Relaxed structures: InPdAu3Sn3

The amount of Sb in InPdAu3Sn3 was varied, by putting it in place of one Sn atom (next to 3 Au, 2 Pd and 2 Sn) in cells of 32 and 16 atoms. In each cell the atoms and the lattice relaxed.

Sb substituting for Sn (next to 3 Au, 2 Pd and 2 Sn) in InPdAu3Sn3 (Pm), 8.33% Sb, relaxed in PBEsol (VASP) (doubtful: the cells may differ in a second way, such as a distortion that only some of them made, so their differences needn't come from the stated change):
32
Lattice="-5.4257 4.3433 0.1406 5.4257 4.3433 -0.1406 0.2817 -4.3433 -14.5524" pbc="T T T"
Au 3.406 -0.047 -13.883
Au -2.02 0.047 -13.743
Sn 0.587 -0.025 -12.863
Sn 0.587 4.369 -12.863
Pd 2.306 2.172 -12.234
Pd -3.155 2.172 -12.054
Au -0.37 2.172 -11.415
Au -0.375 -2.172 -11.277
Sn 3.31 0.004 -10.826
Sn -2.115 -0.004 -10.685
Pd 0.61 0.029 -9.835
Pd 0.61 4.314 -9.835
Au 2.359 2.172 -9.131
Au -3.161 2.172 -9.016
Sb -0.431 2.172 -8.448
Sn 5.022 2.172 -8.377
Sn 2.189 0.004 -7.373
Sn 2.189 4.34 -7.373
Sn -0.461 0.243 -6.047
Sn -0.461 4.1 -6.047
Au -0.385 6.515 -4.796
Au -0.38 2.172 -4.135
In -3.121 2.172 -4
In 2.418 2.172 -4.043
In -0.101 -0.259 -2.677
In -0.101 4.603 -2.677
Au 2.598 4.356 -2.217
Au -2.827 4.331 -2.076
Au -1.041 2.172 -1.31
Au -1.036 6.515 -0.789
Sn 1.564 2.172 -0.508
Sn 1.718 6.515 -0.427

Sb substituting for Sn (next to 3 Au, 2 Pd and 2 Sn) in InPdAu3Sn3 (Pm), 16.7% Sb, relaxed in PBEsol (VASP):
16
Lattice="0 -4.3108 0 -5.4585 0 0.1296 0.2521 0 -14.6364" pbc="T T T"
Au -1.976 0 -13.879
Sn -4.862 0 -12.809
Pd -3.134 -2.155 -12.219
Au -0.345 -2.155 -11.393
Sn -2.135 0 -10.804
Pd -4.846 0 -9.75
Au -3.129 -2.155 -9.077
Sb -0.419 -2.155 -8.434
Sn -3.279 0 -7.288
Sn -0.496 0 -6.092
Au -0.494 -2.155 -4.413
In -3.192 -2.155 -3.953
In -0.107 0 -2.623
Au -2.86 0 -2.098
Au -1.079 -2.155 -1.02
Sn -3.838 -2.155 -0.332
